Relaxed structures: In3As2P

In In3As2P, every In atom was replaced by Al or Ga. Each began in the structure of In3As2P, and the atoms and the lattice relaxed within its symmetry.

Ga3As2P (P3m1), held on the lattice of In3As2P, relaxed in PBEsol (VASP):
{"group": "P3m1", "cell": {"a": 4.256, "c": 10.434}, "sites": [["As", "1b", "1/3", "2/3", 0.6705], ["As", "1c", "2/3", "1/3", 0.3309], ["Ga", "1a", 0, 0, 0.7567], ["Ga", "1b", "1/3", "2/3", 0.4168], ["Ga", "1c", "2/3", "1/3", 0.0768], ["P", "1a", 0, 0, 0.9983]]}
